Relaxed structures: NbInS2

Films of NbInS2 with (11-20) faces were cut to different thicknesses. Each has the bulk's composition, and bare surfaces. The in-plane lattice was held at the bulk's, and all atoms relaxed.

NbInS2 (P-6m2), relaxed in r2SCAN:
{"group": "P-6m2", "cell": {"a": 3.328, "c": 8.714}, "sites": [["In", "1e", "2/3", "1/3", 0], ["Nb", "1b", 0, 0, 0.5], ["S", "2i", "2/3", "1/3", 0.3216]]}

The (11-20) surface of NbInS2 (P-6m2), 4.9 Å film, relaxed in r2SCAN:
12
Lattice="8.7125 0 0 0 5.7651 0 0 0 16.2824" pbc="T T F"
S 2.62 3.095 6.298
S 6.092 3.095 6.298
In 0 2.066 6.626
Nb 4.356 1.575 6.755
S 2.797 0.125 8.141
S 5.915 0.125 8.141
Nb 4.356 3.874 8.141
In 0 5.038 8.141
Nb 4.356 1.575 9.528
In 0 2.066 9.656
S 2.62 3.095 9.985
S 6.092 3.095 9.985

The (11-20) surface of NbInS2 (P-6m2), 4.9 Å film, relaxed in PBEsol:
12
Lattice="8.625 0 0 0 5.6853 0 0 0 16.2824" pbc="T T F"
S 2.699 3.047 6.357
S 5.926 3.047 6.357
In 0 2.203 6.664
Nb 4.312 1.358 6.822
S 2.665 0.08 8.141
S 5.96 0.08 8.141
Nb 4.312 3.905 8.141
In 0 5.054 8.141
Nb 4.312 1.358 9.46
In 0 2.203 9.619
S 2.699 3.047 9.925
S 5.926 3.047 9.925

The (11-20) surface of NbInS2 (P-6m2), 6.6 Å film, relaxed in r2SCAN:
16
Lattice="8.7125 0 0 0 5.7651 0 0 0 17.9237" pbc="T T F"
S 2.687 2.874 6.384
S 6.025 2.874 6.384
Nb 4.356 1.247 6.781
In 0 2.791 7.326
In 0 5.68 7.373
Nb 4.356 3.823 8.107
S 2.769 5.729 8.125
S 5.944 5.729 8.125
Nb 4.356 0.94 9.817
S 2.769 2.846 9.799
S 5.944 2.846 9.799
In 0 2.798 10.55
In 0 5.674 10.598
Nb 4.356 4.129 11.143
S 2.687 5.757 11.54
S 6.025 5.757 11.54

The (11-20) surface of NbInS2 (P-6m2), 6.6 Å film, relaxed in PBEsol:
16
Lattice="8.625 0 0 0 5.6853 0 0 0 17.9237" pbc="T T F"
S 2.698 2.842 6.409
S 5.927 2.842 6.409
Nb 4.312 1.148 6.792
In 0 2.766 7.198
In 0 5.604 7.619
Nb 4.312 3.793 8.122
S 2.715 5.663 8.158
S 5.91 5.663 8.158
Nb 4.312 0.951 9.802
S 2.715 2.821 9.765
S 5.91 2.821 9.765
In 0 2.761 10.304
In 0 5.609 10.726
Nb 4.312 3.99 11.132
S 2.698 5.685 11.514
S 5.927 5.685 11.514

The (11-20) surface of NbInS2 (P-6m2), 8.2 Å film, relaxed in r2SCAN:
20
Lattice="8.7125 0 0 0 5.7651 0 0 0 19.5649" pbc="T T F"
S 2.735 2.929 6.296
S 5.977 2.929 6.296
Nb 4.356 1.226 6.665
In 0 2.783 6.897
In 0 5.571 8.049
S 2.788 0.028 8.11
S 5.925 0.028 8.11
Nb 4.356 3.885 8.063
Nb 4.356 1.017 9.782
In 0 2.359 9.782
S 2.807 2.957 9.782
S 5.905 2.957 9.782
S 2.788 0.028 11.455
S 5.925 0.028 11.455
Nb 4.356 3.885 11.502
In 0 5.571 11.515
In 0 2.783 12.668
Nb 4.356 1.226 12.9
S 2.735 2.929 13.269
S 5.977 2.929 13.269

The (11-20) surface of NbInS2 (P-6m2), 8.2 Å film, relaxed in PBEsol:
20
Lattice="8.625 0 0 0 5.6853 0 0 0 19.5649" pbc="T T F"
S 2.733 2.896 6.349
S 5.892 2.896 6.349
Nb 4.312 1.151 6.684
In 0 2.704 6.906
S 2.736 0.043 8.14
S 5.889 0.043 8.14
Nb 4.312 3.849 8.097
In 0 5.479 8.091
Nb 4.312 1.012 9.782
In 0 2.397 9.782
S 2.764 2.923 9.782
S 5.861 2.923 9.782
S 2.736 0.043 11.425
S 5.889 0.043 11.425
Nb 4.312 3.849 11.468
In 0 5.479 11.474
In 0 2.704 12.659
Nb 4.312 1.151 12.88
S 2.733 2.896 13.216
S 5.892 2.896 13.216

The (11-20) surface of NbInS2 (P-6m2), 9.8 Å film, relaxed in r2SCAN:
24
Lattice="8.7125 0 0 0 5.7651 0 0 0 21.2061" pbc="T T F"
S 2.7 2.864 6.318
S 6.013 2.864 6.318
Nb 4.356 1.215 6.694
In 0 2.762 7.169
In 0 5.651 7.848
Nb 4.356 3.824 8.047
S 2.782 5.727 8.094
S 5.931 5.727 8.094
Nb 4.356 0.983 9.76
S 2.807 2.917 9.767
S 5.906 2.917 9.767
In 0 2.905 10.205
In 0 0.022 11.001
S 2.807 0.034 11.439
S 5.906 0.034 11.439
Nb 4.356 3.865 11.446
S 2.782 2.844 13.112
S 5.931 2.844 13.112
Nb 4.356 0.942 13.159
In 0 2.768 13.358
In 0 5.645 14.037
Nb 4.356 4.098 14.512
S 2.7 5.747 14.888
S 6.013 5.747 14.888

The (11-20) surface of NbInS2 (P-6m2), 9.8 Å film, relaxed in PBEsol:
24
Lattice="8.625 0 0 0 5.6853 0 0 0 21.2061" pbc="T T F"
S 2.708 2.824 6.385
S 5.917 2.824 6.385
Nb 4.312 1.11 6.72
In 0 2.718 7.167
In 0 5.572 7.938
Nb 4.312 3.784 8.095
S 2.73 5.66 8.145
S 5.895 5.66 8.145
Nb 4.312 0.976 9.776
S 2.758 2.881 9.771
S 5.867 2.881 9.771
In 0 2.908 10.181
In 0 0.065 11.025
S 2.758 0.038 11.435
S 5.867 0.038 11.435
Nb 4.312 3.819 11.43
Nb 4.312 0.942 13.111
S 2.73 2.817 13.061
S 5.895 2.817 13.061
In 0 2.73 13.268
In 0 5.561 14.039
Nb 4.312 3.953 14.486
S 2.708 5.666 14.821
S 5.917 5.666 14.821
